Relaxed structures: GaAlO3

In GaAlO3, one Ga atom in 9 (site 2 of 3) was replaced by Hg or Pb. All runs used one cell of 45 atoms, in which the atoms and the lattice relaxed.

GaAlO3 (Cm), relaxed in r2SCAN+rVV10:
{"group": "Cm", "cell": {"a": 15.927, "b": 3.062, "c": 6.113, "beta": 106.86}, "sites": [["Al", "2a", 0.0645, 0, 0.5775], ["Al", "2a", 0.232, 0, 0.0798], ["Al", "2a", 0.3965, 0.5, 0.0833], ["Ga", "2a", 0.0653, 0.5, 0.0781], ["Ga", "2a", 0.2304, 0.5, 0.581], ["Ga", "2a", 0.3983, 0, 0.581], ["O", "2a", 0.0051, 0, 0.079], ["O", "2a", 0.0305, 0.5, 0.7401], ["O", "2a", 0.1001, 0.5, 0.4207], ["O", "2a", 0.1806, 0.5, 0.0875], ["O", "2a", 0.1908, 0, 0.7504], ["O", "2a", 0.2683, 0, 0.4157], ["O", "2a", 0.3423, 0, 0.084], ["O", "2a", 0.3607, 0.5, 0.7528], ["O", "2a", 0.4376, 0.5, 0.416]]}

Hg substituting for Ga (site 2 of 3) in GaAlO3 (Cm), 1 in 9, spin-polarized, relaxed in HSE06:
45
Lattice="-1.8224 -3.1424 5.8971 -7.9938 1.4931 0.0219 1.7557 -6.1634 -5.8535" pbc="T T T"
O -6.273 -4.647 -5.486
O 0.166 -5.941 -3.492
O -5.396 -6.182 -3.391
O -2.679 -4.632 -3.437
O -5.356 -3.1 -3.374
Al -6.219 -4.621 -2.472
Ga -0.882 -4.615 -2.489
Ga -3.657 -6.176 -2.448
Ga -3.564 -3.118 -2.45
Al -6.226 -1.592 -2.423
O -6.957 -6.219 -1.484
O -4.527 -4.66 -1.45
O -7.055 -3.117 -1.474
O -1.905 -6.066 -1.422
O -1.807 -3.128 -1.422
O -4.515 -1.618 -1.426
Al -4.488 -7.783 0.489
O -2.725 -7.746 0.458
O -5.309 -6.228 0.534
O -8.109 -4.707 0.471
Al -4.473 -4.686 0.514
O -2.716 -4.652 0.54
Ga -7.129 -3.159 0.496
Al -1.822 -3.128 0.498
O -8.067 -1.597 0.54
Al -4.451 -1.6 0.483
Ga -7.085 -0.049 0.477
O -5.239 -0.035 0.534
Al -1.801 -0.017 0.505
Ga -7.141 -6.249 0.554
Al -1.864 -6.204 0.563
O -5.294 -3.141 0.555
O -2.693 -1.595 0.677
O -1.8 -6.214 2.48
O -4.505 -4.73 2.467
O -1.692 -3.273 2.499
O -7.188 -3.215 2.523
O -4.645 -1.614 2.492
Al -7.989 -1.675 3.436
Ga -2.731 -4.73 3.488
Ga -5.42 -3.216 3.483
Hg -2.694 -1.591 3.474
O -8.858 -3.246 4.416
O -6.362 -1.638 4.432
O -3.772 -3.41 4.537

Hg substituting for Ga (site 2 of 3) in GaAlO3 (Cm), 1 in 9, spin-polarized, relaxed in PBEsol:
45
Lattice="-1.824 -3.1459 5.8933 -8.0342 1.5112 0.0204 1.7716 -6.1947 -5.8583" pbc="T T T"
O -6.301 -4.666 -5.494
O 0.169 -5.972 -3.488
O -5.418 -6.203 -3.399
O -2.688 -4.647 -3.444
O -5.381 -3.107 -3.381
Ga -3.666 -6.195 -2.451
Al -6.243 -4.634 -2.474
Ga -0.886 -4.634 -2.481
Ga -3.576 -3.124 -2.455
Al -6.254 -1.593 -2.431
O -6.97 -6.236 -1.487
O -4.547 -4.667 -1.453
O -7.081 -3.119 -1.477
O -1.92 -6.072 -1.416
O -1.811 -3.132 -1.421
O -4.534 -1.616 -1.43
O -2.727 -7.776 0.449
Al -4.498 -7.805 0.482
Ga -7.167 -6.263 0.538
O -5.326 -6.245 0.527
O -8.142 -4.716 0.456
Al -4.49 -4.695 0.504
O -2.725 -4.666 0.536
Ga -7.158 -3.162 0.493
Al -1.823 -3.136 0.505
O -8.099 -1.592 0.533
Al -4.469 -1.598 0.481
Ga -7.116 -0.037 0.472
O -5.263 -0.028 0.533
Al -1.811 -0.013 0.508
Al -1.865 -6.224 0.553
O -5.315 -3.144 0.552
O -2.702 -1.596 0.677
O -1.796 -6.235 2.474
O -4.517 -4.737 2.458
O -1.685 -3.293 2.483
O -7.216 -3.216 2.512
O -4.668 -1.608 2.482
Al -8.022 -1.663 3.426
Ga -2.731 -4.739 3.478
Ga -5.438 -3.215 3.473
Hg -2.705 -1.589 3.477
O -8.886 -3.237 4.408
O -6.385 -1.627 4.427
O -3.776 -3.402 4.527

Hg substituting for Ga (site 2 of 3) in GaAlO3 (Cm), 1 in 9, spin-polarized, relaxed in r2SCAN:
45
Lattice="-1.8204 -3.1373 5.8979 -8.0058 1.5031 0.0222 1.7645 -6.1724 -5.8611" pbc="T T T"
O -6.279 -4.648 -5.495
O 0.171 -5.949 -3.494
O -5.397 -6.18 -3.401
O -2.678 -4.631 -3.446
O -5.361 -3.097 -3.382
Ga -3.656 -6.175 -2.451
Al -6.221 -4.619 -2.475
Ga -0.883 -4.617 -2.485
Ga -3.564 -3.115 -2.453
Al -6.232 -1.589 -2.427
O -6.945 -6.217 -1.484
O -4.531 -4.654 -1.454
O -7.059 -3.112 -1.476
O -1.917 -6.048 -1.417
O -1.807 -3.124 -1.422
O -4.518 -1.613 -1.427
Al -4.484 -7.78 0.484
O -2.719 -7.749 0.451
Ga -7.143 -6.244 0.545
O -5.308 -6.225 0.528
O -8.117 -4.703 0.459
Al -4.475 -4.681 0.51
O -2.718 -4.65 0.539
Ga -7.135 -3.154 0.495
Al -1.818 -3.127 0.503
O -8.073 -1.589 0.53
Al -4.455 -1.595 0.483
Ga -7.092 -0.04 0.476
O -5.244 -0.029 0.531
Al -1.804 -0.015 0.508
Al -1.862 -6.202 0.557
O -5.299 -3.136 0.551
O -2.695 -1.593 0.68
O -1.794 -6.215 2.476
O -4.505 -4.723 2.462
O -1.676 -3.287 2.487
O -7.192 -3.209 2.517
O -4.66 -1.605 2.486
Al -7.995 -1.666 3.436
Ga -2.725 -4.727 3.483
Ga -5.423 -3.209 3.48
Hg -2.698 -1.586 3.479
O -8.859 -3.233 4.417
O -6.367 -1.626 4.433
O -3.771 -3.402 4.536

Hg substituting for Ga (site 2 of 3) in GaAlO3 (Cm), 1 in 9, spin-polarized, relaxed in r2SCAN+rVV10:
45
Lattice="-1.8166 -3.1311 5.8817 -7.9942 1.4999 0.0203 1.7604 -6.1608 -5.8454" pbc="T T T"
O -6.272 -4.639 -5.487
O 0.17 -5.938 -3.484
O -5.392 -6.169 -3.395
O -2.674 -4.624 -3.438
O -5.353 -3.092 -3.375
Al -6.213 -4.611 -2.468
Ga -0.882 -4.609 -2.478
Ga -3.652 -6.164 -2.445
Ga -3.559 -3.11 -2.447
Al -6.224 -1.586 -2.423
O -6.933 -6.205 -1.481
O -4.524 -4.645 -1.45
O -7.049 -3.106 -1.473
O -1.914 -6.038 -1.414
O -1.805 -3.118 -1.418
O -4.511 -1.611 -1.425
O -2.715 -7.735 0.447
Al -4.478 -7.766 0.482
Ga -7.132 -6.233 0.542
O -5.3 -6.214 0.526
O -8.106 -4.695 0.453
Al -4.469 -4.672 0.507
O -2.713 -4.641 0.537
Ga -7.125 -3.148 0.493
O -5.292 -3.131 0.548
Al -1.816 -3.12 0.502
O -8.062 -1.586 0.527
Al -4.449 -1.592 0.482
Ga -7.082 -0.039 0.473
O -5.237 -0.029 0.528
Al -1.802 -0.015 0.507
Al -1.859 -6.191 0.555
O -2.691 -1.589 0.681
O -1.791 -6.203 2.468
O -4.498 -4.715 2.453
O -1.676 -3.277 2.481
O -7.182 -3.203 2.507
O -4.654 -1.603 2.476
Al -7.983 -1.66 3.424
Ga -2.72 -4.717 3.474
Ga -5.414 -3.203 3.468
Hg -2.693 -1.583 3.474
O -8.845 -3.226 4.402
O -6.355 -1.622 4.418
O -3.765 -3.396 4.523

Pb substituting for Ga (site 2 of 3) in GaAlO3 (Cm), 1 in 9, spin-polarized, relaxed in HSE06:
45
Lattice="-1.7982 -3.1016 5.8827 -8.0547 1.55 0.0107 1.798 -6.1995 -5.8808" pbc="T T T"
O -6.307 -4.628 -5.513
O 0.169 -6.013 -3.484
O -2.661 -4.626 -3.464
O -5.395 -6.146 -3.443
O -5.378 -3.078 -3.404
Ga -3.651 -6.153 -2.489
Al -6.201 -4.601 -2.479
Ga -0.889 -4.598 -2.472
Ga -3.569 -3.094 -2.474
Al -6.26 -1.564 -2.448
O -6.874 -6.177 -1.493
O -4.514 -4.615 -1.488
O -7.088 -3.079 -1.515
O -1.929 -5.987 -1.417
O -1.799 -3.089 -1.435
O -4.533 -1.581 -1.445
Al -4.447 -7.743 0.444
O -2.675 -7.74 0.427
O -8.138 -4.668 0.422
Ga -7.116 -6.193 0.496
O -5.272 -6.194 0.529
Al -1.841 -6.171 0.519
Al -4.464 -4.645 0.477
O -2.714 -4.622 0.544
Ga -7.159 -3.113 0.466
O -5.323 -3.123 0.505
Al -1.795 -3.116 0.503
Al -4.495 -1.565 0.479
O -8.094 -1.545 0.482
Ga -7.126 0.012 0.456
O -5.276 0.013 0.496
Al -1.814 -0.007 0.511
O -2.711 -1.582 0.678
O -4.491 -4.664 2.45
O -1.619 -3.291 2.448
O -4.74 -1.56 2.42
O -1.766 -6.206 2.451
O -7.208 -3.163 2.489
Ga -2.68 -4.708 3.428
Ga -5.449 -3.156 3.428
Al -8 -1.6 3.417
Pb -2.696 -1.555 3.467
O -8.872 -3.152 4.38
O -6.356 -1.56 4.407
O -3.744 -3.331 4.502

Pb substituting for Ga (site 2 of 3) in GaAlO3 (Cm), 1 in 9, spin-polarized, relaxed in PBEsol:
45
Lattice="-1.8048 -3.1135 5.8871 -8.0894 1.5567 0.0096 1.8051 -6.2254 -5.8862" pbc="T T T"
O -6.336 -4.647 -5.529
O 0.175 -6.032 -3.487
O -2.671 -4.647 -3.469
O -5.425 -6.172 -3.449
O -5.403 -3.09 -3.41
Ga -3.666 -6.179 -2.492
Al -6.229 -4.619 -2.481
Ga -0.894 -4.617 -2.468
Ga -3.583 -3.106 -2.48
Al -6.287 -1.57 -2.453
O -6.896 -6.202 -1.492
O -4.536 -4.634 -1.488
O -7.116 -3.092 -1.515
O -1.94 -6.01 -1.412
O -1.808 -3.1 -1.433
O -4.554 -1.587 -1.448
Al -4.466 -7.774 0.443
O -2.686 -7.772 0.423
O -8.173 -4.688 0.414
Ga -7.146 -6.219 0.492
O -5.295 -6.219 0.532
Al -1.849 -6.197 0.523
Al -4.484 -4.664 0.472
O -2.726 -4.641 0.544
Ga -7.189 -3.126 0.468
O -5.345 -3.136 0.503
Al -1.802 -3.128 0.505
O -8.127 -1.55 0.479
Al -4.516 -1.571 0.476
Ga -7.155 0.014 0.454
O -5.298 0.014 0.496
Al -1.822 -0.006 0.515
O -2.724 -1.587 0.685
O -4.508 -4.681 2.448
O -1.621 -3.309 2.445
O -4.768 -1.566 2.417
O -1.769 -6.232 2.453
O -7.241 -3.176 2.485
Ga -2.69 -4.726 3.432
Ga -5.471 -3.169 3.428
Al -8.033 -1.603 3.415
Pb -2.71 -1.562 3.471
O -8.905 -3.161 4.381
O -6.383 -1.563 4.41
O -3.763 -3.347 4.51

Pb substituting for Ga (site 2 of 3) in GaAlO3 (Cm), 1 in 9, spin-polarized, relaxed in r2SCAN:
45
Lattice="-1.7996 -3.1033 5.8886 -8.0629 1.5511 0.0102 1.7995 -6.2033 -5.8869" pbc="T T T"
O -6.316 -4.63 -5.526
O -5.403 -6.148 -3.451
O 0.174 -6.012 -3.489
O -2.661 -4.629 -3.472
O -5.384 -3.079 -3.411
Ga -3.654 -6.156 -2.492
Al -6.207 -4.602 -2.482
Ga -0.891 -4.6 -2.471
Ga -3.572 -3.095 -2.477
Al -6.266 -1.565 -2.451
O -6.87 -6.181 -1.491
O -4.519 -4.617 -1.489
O -7.093 -3.081 -1.514
O -1.938 -5.982 -1.413
O -1.802 -3.09 -1.433
O -4.539 -1.582 -1.446
Al -4.45 -7.747 0.443
O -2.676 -7.745 0.424
O -8.148 -4.673 0.416
Ga -7.121 -6.197 0.495
O -5.275 -6.198 0.528
Al -1.844 -6.174 0.523
Al -4.469 -4.647 0.476
O -2.717 -4.624 0.545
Ga -7.167 -3.116 0.468
O -5.329 -3.126 0.503
Al -1.797 -3.117 0.507
Al -4.501 -1.566 0.479
O -8.102 -1.546 0.478
Ga -7.133 0.013 0.456
O -5.281 0.014 0.494
Al -1.817 -0.008 0.515
O -2.716 -1.583 0.683
O -4.495 -4.666 2.449
O -1.615 -3.297 2.448
O -4.753 -1.561 2.418
O -1.766 -6.21 2.453
O -7.217 -3.166 2.487
Ga -2.683 -4.712 3.433
Ga -5.455 -3.159 3.43
Al -8.007 -1.601 3.421
Pb -2.701 -1.557 3.479
O -8.878 -3.153 4.385
O -6.362 -1.56 4.411
O -3.755 -3.342 4.512

Pb substituting for Ga (site 2 of 3) in GaAlO3 (Cm), 1 in 9, spin-polarized, relaxed in r2SCAN+rVV10:
45
Lattice="-1.7965 -3.0976 5.8734 -8.0496 1.5482 0.01 1.7963 -6.1924 -5.872" pbc="T T T"
O -6.306 -4.621 -5.517
O 0.174 -6.002 -3.479
O -2.656 -4.621 -3.464
O -5.395 -6.136 -3.444
O -5.375 -3.074 -3.404
Ga -3.648 -6.145 -2.486
Al -6.197 -4.595 -2.475
Ga -0.889 -4.592 -2.464
Ga -3.565 -3.09 -2.47
Al -6.256 -1.563 -2.445
O -6.856 -6.17 -1.488
O -4.511 -4.608 -1.485
O -7.082 -3.076 -1.51
O -1.937 -5.968 -1.409
O -1.8 -3.084 -1.429
O -4.531 -1.58 -1.443
Al -4.442 -7.734 0.442
O -2.671 -7.732 0.42
O -8.135 -4.666 0.41
Ga -7.108 -6.186 0.494
O -5.267 -6.187 0.527
Al -1.841 -6.163 0.522
Al -4.461 -4.639 0.474
O -2.713 -4.615 0.545
Ga -7.156 -3.111 0.467
O -5.321 -3.12 0.501
Al -1.794 -3.111 0.505
Al -4.494 -1.564 0.478
O -8.089 -1.542 0.476
Ga -7.12 0.014 0.454
O -5.272 0.014 0.492
Al -1.814 -0.009 0.515
O -2.712 -1.581 0.685
O -1.762 -6.199 2.445
O -4.488 -4.657 2.441
O -1.612 -3.29 2.442
O -4.745 -1.559 2.412
O -7.205 -3.161 2.478
Ga -2.678 -4.702 3.424
Ga -5.445 -3.154 3.421
Al -7.993 -1.596 3.41
Pb -2.697 -1.554 3.476
O -8.863 -3.148 4.373
O -6.351 -1.557 4.399
O -3.751 -3.34 4.501
